Computed properties of Ta2V2C3N (Fmm2)

Ta2V2C3N was derived from NbVN2 (Pmm2; itself made from NbN by substitution) by replacing Nb by Ta, then replacing 75% of the N by C in an ordered pattern.

Method
VASP relaxed the cell in PBE, with PBE PAW potentials (C, N, V_sv, Ta_pv), a 520 eV cutoff, Gaussian smearing of 0.1 eV. A copy was also relaxed with the machine-learned potential MACE-MPA-0, r2SCAN (our DFT code) and PBEsol (our DFT code).

Computing times, on virtual CPUs of a shared Intel Xeon (Granite Rapids) server
Method | k-points | One run
PBE (VASP) | 10×10×10 | not given
PBEsol (our DFT code) | 10×10×10 | 49 s on 1 CPU
r2SCAN (our DFT code) | 10×10×10 | 3.5 min on 1 CPU
MACE-MPA-0 | n/a | under 1 s on 1 CPU
One run is the wall time to compute the 8-atom cell from scratch, at fixed geometry with those k-points, plus any analysis of its bands, orbitals and charges, which differs between methods.

The density of states is a broadened average over interpolated bands, and can be 20% or more from the value at the Fermi level itself. The formation energy's elemental references include diamond-cubic C.

Properties
Method | Formation energy (eV/atom) | Volume per atom (Å³) | Bulk modulus (GPa) | Density of states within 0.4 eV of E_F (states/eV per atom)
PBE | −0.374 | 10.37 | n/a | 0.79
MACE-MPA-0 | −0.402 | 10.36 | 291 | n/a
r2SCAN | −0.458 | 10.24 | n/a | 0.75
PBEsol | −0.436 | 10.05 | n/a | 0.76

It has no band gap in PBE, and the states at the Fermi level are mainly V d and Ta d.

Stability
At 0 K, MACE-MPA-0 finds no imaginary vibration in a supercell of 64 atoms.

Structure
data_Ta2V2C3N
_symmetry_space_group_name_H-M 'Fmm2'
_symmetry_Int_Tables_number 42
_cell_length_a 5.572
_cell_length_b 5.899
_cell_length_c 10.091
_cell_angle_alpha 90
_cell_angle_beta 90
_cell_angle_gamma 90
loop_
_atom_site_label
_atom_site_fract_x
_atom_site_fract_y
_atom_site_fract_z
C1 0 0.2539 0.0763
C2 0 0 0.8409
N1 0 0 0.3383
V1 0.25 0.25 0.4167
Ta1 0.2498 0 0.1674